Crystal record: TlGeTe3 (P-31m)

This crystal was modelled from InSiTe3 (P-31m) by replacing Si by Ge, then replacing In by Tl.

The geometry is from r2SCAN+rVV10 (VASP, 500 eV cutoff) under symmetry constraints. Single-point runs followed with LDA (GPAW). Values from rev-vdW-DF2 (VASP) follow a separate relaxation.

Computing times, on virtual CPUs of a shared Intel Xeon server
Method | k-points | One run
r2SCAN+rVV10 (VASP) | 5×5×5 | not given
rev-vdW-DF2 (VASP) | 5×5×5 | not given
LDA (GPAW) | 5×5×5 | 3.2 min on 2 CPUs
r2SCAN (VASP) | 5×5×5 | not given
N12-SX (VASP) | 3×3×3 | not given
HSE06 (VASP) | 3×3×3 | not given
One run is the wall time to compute the 10-atom cell from scratch, at fixed geometry with those k-points, plus any analysis of its bands, orbitals and charges, which differs between methods.

The density of states is a broadened average over interpolated bands, and can be 20% or more from the value at the Fermi level itself.

data_TlGeTe3
_symmetry_space_group_name_H-M 'P-31m'
_symmetry_Int_Tables_number 162
_cell_length_a 7.258
_cell_length_b 7.258
_cell_length_c 7.027
_cell_angle_alpha 90
_cell_angle_beta 90
_cell_angle_gamma 120
loop_
_atom_site_label
_atom_site_fract_x
_atom_site_fract_y
_atom_site_fract_z
Ge1 0 0 0.1736
Tl1 0.3333 0.6667 0
Te1 0 0.3378 0.2848

Formation energy (eV/atom): r2SCAN+rVV10 gives −0.079, rev-vdW-DF2 gives −0.031
Volume per atom (Å³): r2SCAN+rVV10 gives 32.05, rev-vdW-DF2 gives 31.74
Density of states at E_F (states/eV per atom): r2SCAN+rVV10 gives 0.37, rev-vdW-DF2 gives 0.51, LDA gives 0.45

It has no band gap in r2SCAN+rVV10, and the states at the Fermi level are mainly Te p.